Relaxed structures: ZnTe

Biaxial strain was applied to ZnTe in the (11-20) plane. Positive strain is tensile. The atoms and the rest of the lattice relaxed, so that the only stress is the imposed one.

ZnTe (P6422), relaxed in HSE06 (VASP):
{"group": "P6_422", "cell": {"a": 4.312, "c": 9.725}, "sites": [["Te", "3d", 0, 0.5, "5/6"], ["Zn", "3c", 0, 0.5, "1/3"]]}

ZnTe (P6422), relaxed in WC (SIESTA):
{"group": "P6_422", "cell": {"a": 4.274, "c": 9.78}, "sites": [["Te", "3d", 0, 0.5, "5/6"], ["Zn", "3c", 0, 0.5, "1/3"]]}

ZnTe (P6422), -1.2% biaxial strain in the (11-20) plane, relaxed in HSE06 (VASP):
{"group": "C222", "cell": {"a": 4.352, "b": 7.38, "c": 9.609}, "sites": [["Te", "2c", 0, 0.5, 0.5], ["Te", "4k", 0.25, 0.25, 0.1671], ["Zn", "2b", 0, 0.5, 0], ["Zn", "4k", 0.25, 0.25, 0.6676]]}

ZnTe (P6422), -1.2% biaxial strain in the (11-20) plane, relaxed in PBEsol (VASP):
{"group": "C222", "cell": {"a": 4.309, "b": 7.3, "c": 9.46}, "sites": [["Te", "2c", 0, 0.5, 0.5], ["Te", "4k", 0.25, 0.25, 0.1671], ["Zn", "2b", 0, 0.5, 0], ["Zn", "4k", 0.25, 0.25, 0.6679]]}

ZnTe (P6422), -1.2% biaxial strain in the (11-20) plane, relaxed in r2SCAN (VASP):
{"group": "C222", "cell": {"a": 4.336, "b": 7.352, "c": 9.599}, "sites": [["Te", "2c", 0, 0.5, 0.5], ["Te", "4k", 0.25, 0.25, 0.1671], ["Zn", "2b", 0, 0.5, 0], ["Zn", "4k", 0.25, 0.25, 0.6675]]}

ZnTe (P6422), -1.2% biaxial strain in the (11-20) plane, relaxed in WC (SIESTA):
{"group": "C222", "cell": {"a": 4.323, "b": 7.313, "c": 9.664}, "sites": [["Te", "2c", 0, 0.5, 0.5], ["Te", "4k", 0.25, 0.25, 0.1671], ["Zn", "2b", 0, 0.5, 0], ["Zn", "4k", 0.25, 0.25, 0.6681]]}

ZnTe (P6422), -2.4% biaxial strain in the (11-20) plane, relaxed in HSE06 (VASP):
{"group": "C222", "cell": {"a": 4.397, "b": 7.29, "c": 9.492}, "sites": [["Te", "2c", 0, 0.5, 0.5], ["Te", "4k", 0.25, 0.25, 0.1675], ["Zn", "2b", 0, 0.5, 0], ["Zn", "4k", 0.25, 0.25, 0.669]]}

ZnTe (P6422), -2.4% biaxial strain in the (11-20) plane, relaxed in PBEsol (VASP):
{"group": "C222", "cell": {"a": 4.357, "b": 7.211, "c": 9.345}, "sites": [["Te", "2c", 0, 0.5, 0.5], ["Te", "4k", 0.25, 0.25, 0.1676], ["Zn", "2b", 0, 0.5, 0], ["Zn", "4k", 0.25, 0.25, 0.6696]]}

ZnTe (P6422), -2.4% biaxial strain in the (11-20) plane, relaxed in r2SCAN (VASP):
{"group": "C222", "cell": {"a": 4.381, "b": 7.263, "c": 9.482}, "sites": [["Te", "2c", 0, 0.5, 0.5], ["Te", "4k", 0.25, 0.25, 0.1673], ["Zn", "2b", 0, 0.5, 0], ["Zn", "4k", 0.25, 0.25, 0.6692]]}

ZnTe (P6422), -2.4% biaxial strain in the (11-20) plane, relaxed in WC (SIESTA):
{"group": "C222", "cell": {"a": 4.372, "b": 7.224, "c": 9.547}, "sites": [["Te", "2c", 0, 0.5, 0.5], ["Te", "4k", 0.25, 0.25, 0.1677], ["Zn", "2b", 0, 0.5, 0], ["Zn", "4k", 0.25, 0.25, 0.6696]]}

ZnTe (P6422), -3.6% biaxial strain in the (11-20) plane, relaxed in HSE06 (VASP):
{"group": "C222", "cell": {"a": 4.446, "b": 7.2, "c": 9.375}, "sites": [["Te", "2c", 0, 0.5, 0.5], ["Te", "4k", 0.25, 0.25, 0.1681], ["Zn", "2b", 0, 0.5, 0], ["Zn", "4k", 0.25, 0.25, 0.6704]]}

ZnTe (P6422), -3.6% biaxial strain in the (11-20) plane, relaxed in PBEsol (VASP):
{"group": "C222", "cell": {"a": 4.408, "b": 7.123, "c": 9.23}, "sites": [["Te", "2c", 0, 0.5, 0.5], ["Te", "4k", 0.25, 0.25, 0.1682], ["Zn", "2b", 0, 0.5, 0], ["Zn", "4k", 0.25, 0.25, 0.6711]]}

ZnTe (P6422), -3.6% biaxial strain in the (11-20) plane, relaxed in r2SCAN (VASP):
{"group": "C222", "cell": {"a": 4.429, "b": 7.173, "c": 9.366}, "sites": [["Te", "2c", 0, 0.5, 0.5], ["Te", "4k", 0.25, 0.25, 0.1678], ["Zn", "2b", 0, 0.5, 0], ["Zn", "4k", 0.25, 0.25, 0.6704]]}

ZnTe (P6422), -3.6% biaxial strain in the (11-20) plane, relaxed in WC (SIESTA):
{"group": "C222", "cell": {"a": 4.429, "b": 7.135, "c": 9.429}, "sites": [["Te", "2c", 0, 0.5, 0.5], ["Te", "4k", 0.25, 0.25, 0.1685], ["Zn", "2b", 0, 0.5, 0], ["Zn", "4k", 0.25, 0.25, 0.6711]]}

ZnTe (P6422), -3.6% biaxial strain in the (11-20) plane, other dimensions held, relaxed in HSE06 (VASP):
{"group": "C222", "cell": {"a": 4.312, "b": 7.2, "c": 9.375}, "sites": [["Te", "2c", 0, 0.5, 0.5], ["Te", "4k", 0.25, 0.25, 0.1675], ["Zn", "2b", 0, 0.5, 0], ["Zn", "4k", 0.25, 0.25, 0.6689]]}

ZnTe (P6422), -3.6% biaxial strain in the (11-20) plane, other dimensions held, relaxed in PBEsol (VASP):
{"group": "C222", "cell": {"a": 4.266, "b": 7.123, "c": 9.23}, "sites": [["Te", "2c", 0, 0.5, 0.5], ["Te", "4k", 0.25, 0.25, 0.1675], ["Zn", "2b", 0, 0.5, 0], ["Zn", "4k", 0.25, 0.25, 0.6692]]}

ZnTe (P6422), -3.6% biaxial strain in the (11-20) plane, other dimensions held, relaxed in r2SCAN (VASP):
{"group": "C222", "cell": {"a": 4.296, "b": 7.173, "c": 9.366}, "sites": [["Te", "2c", 0, 0.5, 0.5], ["Te", "4k", 0.25, 0.25, 0.1673], ["Zn", "2b", 0, 0.5, 0], ["Zn", "4k", 0.25, 0.25, 0.669]]}

ZnTe (P6422), -3.6% biaxial strain in the (11-20) plane, other dimensions held, relaxed in WC (SIESTA):
{"group": "C222", "cell": {"a": 4.273, "b": 7.135, "c": 9.429}, "sites": [["Te", "2c", 0, 0.5, 0.5], ["Te", "4k", 0.25, 0.25, 0.1677], ["Zn", "2b", 0, 0.5, 0], ["Zn", "4k", 0.25, 0.25, 0.6689]]}
